Relaxed structures: Mn2ZnS3

Films of Mn2ZnS3 with (001) faces were cut to different thicknesses. Each has the bulk's composition, and bare surfaces. Indices refer to the conventional cell of the ordered crystal (Immm). On the cubic axes of the simpler crystal in which Mn and Zn aren't told apart, (001) is of the type {110}. The in-plane lattice was held at the bulk's, and all atoms relaxed.

The (001) surface of Mn2ZnS3 (Immm), 5.3 Å film, spin-polarized, not the ground state, relaxed in PBEsol:
6
Lattice="3.5 0 0 0 4.9764 0 0 0 16.5669" pbc="T T F"
S 0 2.488 6.506
Mn 0 0 6.669
S 1.75 0 8.283
Zn 1.75 2.488 8.283
Mn 0 0 9.898
S 0 2.488 10.061

The (001) surface of Mn2ZnS3 (Immm), 10.7 Å film, spin-polarized, not the ground state, relaxed in PBEsol:
12
Lattice="3.5 0 0 0 4.9764 0 0 0 21.9068" pbc="T T F"
S 0 2.488 6.397
Mn 0 0 6.818
Zn 1.75 2.488 7.952
S 1.75 0 8.441
S 0 2.488 10.039
Mn 0 0 10.171
Mn 1.75 2.488 11.736
S 1.75 0 11.868
S 0 2.488 13.466
Zn 0 0 13.955
Mn 1.75 2.488 15.089
S 1.75 0 15.51

The (001) surface of Mn2ZnS3 (Immm), 16.0 Å film, spin-polarized, not the ground state, relaxed in PBEsol:
18
Lattice="3.5 0 0 0 4.9764 0 0 0 27.2467" pbc="T T F"
S 0 2.488 6.401
Mn 0 0 6.783
Zn 1.75 2.488 7.954
S 1.75 0 8.402
Mn 0 0 10.106
S 0 2.488 10.088
Mn 1.75 2.488 11.803
S 1.75 0 11.864
Zn 0 0 13.623
S 0 2.488 13.623
S 1.75 0 15.383
Mn 1.75 2.488 15.444
Mn 0 0 17.141
S 0 2.488 17.159
S 1.75 0 18.845
Zn 1.75 2.488 19.293
Mn 0 0 20.464
S 0 2.488 20.846

The (001) surface of Mn2ZnS3 (Immm), 21.4 Å film, spin-polarized, not the ground state, relaxed in PBEsol:
24
Lattice="3.5 0 0 0 4.9764 0 0 0 32.5866" pbc="T T F"
S 0 2.488 6.394
Mn 0 0 6.792
Zn 1.75 2.488 7.947
S 1.75 0 8.412
Mn 0 0 10.118
S 0 2.488 10.07
Mn 1.75 2.488 11.782
S 1.75 0 11.881
Zn 0 0 13.647
S 0 2.488 13.598
S 1.75 0 15.435
Mn 1.75 2.488 15.373
Mn 0 0 17.214
S 0 2.488 17.152
Zn 1.75 2.488 18.939
S 1.75 0 18.988
S 0 2.488 20.706
Mn 0 0 20.805
S 1.75 0 22.516
Mn 1.75 2.488 22.469
S 0 2.488 24.175
Zn 0 0 24.64
Mn 1.75 2.488 25.795
S 1.75 0 26.193
